Relaxed structures: Mo2S3Se

In Mo2S3Se, one S atom in 12 (site 1 of 3) was replaced by P, Cl or As. All runs used one cell of 24 atoms, in which the atoms and the lattice relaxed.

P substituting for S (site 1 of 3) in Mo2S3Se (P3m1), 1 in 12, relaxed in PBE+D3(BJ) (GPAW):
{"group": "P3m1", "cell": {"a": 6.383, "c": 11.977}, "sites": [["Mo", "1a", 0, 0, 0.7555], ["Mo", "1b", "1/3", "2/3", 0.2509], ["Mo", "3d", 0.3336, 0.1668, 0.2499], ["Mo", "3d", 0.5001, 0.0003, 0.7548], ["P", "1a", 0, 0, 0.3805], ["S", "1a", 0, 0, 0.1212], ["S", "1b", "1/3", "2/3", 0.8828], ["S", "3d", 0.0031, 0.5015, 0.1209], ["S", "3d", 0.3339, 0.167, 0.8833], ["S", "3d", 0.5004, 0.0008, 0.3784], ["Se", "1b", "1/3", "2/3", 0.6121], ["Se", "3d", 0.3313, 0.1657, 0.6117]]}

Cl substituting for S (site 1 of 3) in Mo2S3Se (P3m1), 1 in 12, relaxed in PBE+D3(BJ) (GPAW):
{"group": "P3m1", "cell": {"a": 6.364, "c": 12.236}, "sites": [["Cl", "1a", 0, 0, 0.3841], ["Mo", "1a", 0, 0, 0.7577], ["Mo", "1b", "1/3", "2/3", 0.2457], ["Mo", "3d", 0.0003, 0.5001, 0.758], ["Mo", "3d", 0.3384, 0.1692, 0.246], ["S", "1a", 0, 0, 0.1214], ["S", "1b", "1/3", "2/3", 0.8841], ["S", "3d", 0.001, 0.5005, 0.3733], ["S", "3d", 0.3331, 0.1666, 0.8838], ["S", "3d", 0.5014, 0.0029, 0.1184], ["Se", "1b", "1/3", "2/3", 0.617], ["Se", "3d", 0.3338, 0.1669, 0.6172]]}

As substituting for S (site 1 of 3) in Mo2S3Se (P3m1), 1 in 12, relaxed in PBE+D3(BJ) (GPAW):
{"group": "P3m1", "cell": {"a": 6.394, "c": 12.027}, "sites": [["As", "1a", 0, 0, 0.3897], ["Mo", "1a", 0, 0, 0.7563], ["Mo", "1b", "1/3", "2/3", 0.2486], ["Mo", "3d", 0.3362, 0.1681, 0.2473], ["Mo", "3d", 0.5, 0, 0.7561], ["S", "1a", 0, 0, 0.1217], ["S", "1b", "1/3", "2/3", 0.8834], ["S", "3d", 0.0032, 0.5016, 0.1192], ["S", "3d", 0.3336, 0.1668, 0.8837], ["S", "3d", 0.5003, 0.0007, 0.3756], ["Se", "1b", "1/3", "2/3", 0.6136], ["Se", "3d", 0.3325, 0.1662, 0.6137]]}
